Relaxed structures: HfSb2

Superlattices of HfSb2 and HfBi2 were built with (110) interfaces. Each has n planes of Sb and then n of Bi, and n was varied. Each stands free: its atoms and lattice relaxed, so the two kinds of layer share one in-plane lattice. The two pure crystals are given unstrained, in the same structure.

HfSb2 (P4/nmm), relaxed in MS-B86bl (VASP):
{"group": "P4/nmm", "origin": 2, "cell": {"a": 4.101, "c": 8.505}, "sites": [["Hf", "2c", 0.25, 0.25, 0.7355], ["Sb", "2a", 0.25, 0.75, 0], ["Sb", "2c", 0.25, 0.25, 0.3835]]}

HfSb2 (P4/nmm), relaxed in vdW-DF (SIESTA):
{"group": "P4/nmm", "origin": 2, "cell": {"a": 4.229, "c": 8.738}, "sites": [["Hf", "2c", 0.25, 0.25, 0.7319], ["Sb", "2a", 0.25, 0.75, 0], ["Sb", "2c", 0.25, 0.25, 0.3818]]}

HfBiSb (P4/nmm), 1 + 1 superlattice, relaxed in PBEsol (our DFT code):
{"group": "P4/nmm", "origin": 2, "cell": {"a": 4.195, "c": 8.599}, "sites": [["Bi", "2a", 0.25, 0.75, 0], ["Hf", "2c", 0.25, 0.25, 0.7233], ["Sb", "2c", 0.25, 0.25, 0.3803]]}

HfBiSb (P4/nmm), 1 + 1 superlattice, relaxed in MS-B86bl (VASP):
{"group": "P4/nmm", "origin": 2, "cell": {"a": 4.212, "c": 8.645}, "sites": [["Bi", "2a", 0.25, 0.75, 0], ["Hf", "2c", 0.25, 0.25, 0.7236], ["Sb", "2c", 0.25, 0.25, 0.3814]]}

HfBiSb (P4/nmm), 1 + 1 superlattice, relaxed in HSE06 (our DFT code):
{"group": "P4/nmm", "origin": 2, "cell": {"a": 4.209, "c": 8.717}, "sites": [["Bi", "2a", 0.25, 0.75, 0], ["Hf", "2c", 0.25, 0.25, 0.7217], ["Sb", "2c", 0.25, 0.25, 0.3828]]}

HfBiSb (P4/nmm), 1 + 1 superlattice, relaxed in vdW-DF (SIESTA):
{"group": "P4/nmm", "origin": 2, "cell": {"a": 4.341, "c": 8.887}, "sites": [["Bi", "2a", 0.25, 0.75, 0], ["Hf", "2c", 0.25, 0.25, 0.7181], ["Sb", "2c", 0.25, 0.25, 0.3791]]}

HfBiSb (Pma2), 2 + 2 superlattice, relaxed in PBEsol (our DFT code):
{"group": "Pma2", "cell": {"a": 5.923, "b": 8.53, "c": 5.929}, "sites": [["Bi", "2a", 0, 0, 0.9995], ["Bi", "2c", 0.25, 0.3786, 0.246], ["Hf", "2c", 0.25, 0.2682, 0.7405], ["Hf", "2c", 0.25, 0.7368, 0.2611], ["Sb", "2a", 0, 0, 0.5007], ["Sb", "2c", 0.25, 0.6219, 0.7522]]}

HfBiSb (Pma2), 2 + 2 superlattice, relaxed in MS-B86bl (VASP):
{"group": "Pma2", "cell": {"a": 5.949, "b": 8.563, "c": 5.953}, "sites": [["Bi", "2a", 0, 0, 0.9996], ["Bi", "2c", 0.25, 0.3788, 0.2464], ["Hf", "2c", 0.25, 0.268, 0.7408], ["Hf", "2c", 0.25, 0.7369, 0.2606], ["Sb", "2a", 0, 0, 0.5006], ["Sb", "2c", 0.25, 0.6214, 0.752]]}

HfBi2 (P4/nmm), relaxed in MS-B86bl (VASP):
{"group": "P4/nmm", "origin": 2, "cell": {"a": 4.289, "c": 8.694}, "sites": [["Bi", "2a", 0.25, 0.75, 0], ["Bi", "2c", 0.25, 0.25, 0.3784], ["Hf", "2c", 0.25, 0.25, 0.7331]]}
